Relaxed structures: CrSO6

In CrSO6 at 7.5 GPa, every Cr atom was replaced by Te or Re. Each began in the structure of CrSO6, and the atoms and the lattice relaxed at 7.5 GPa within its symmetry.

CrSO6 (I4/mmm), at 7.5 GPa, relaxed in PBEsol (VASP):
{"group": "I4/mmm", "cell": {"a": 4.789, "c": 13.577}, "sites": [["Cr", "4e", 0, 0, 0.3727], ["O", "2a", 0, 0, 0], ["O", "2b", 0, 0, 0.5], ["O", "4e", 0, 0, 0.2435], ["O", "16m", 0.2332, 0.2332, 0.1245], ["S", "4e", 0, 0, 0.1235]]}
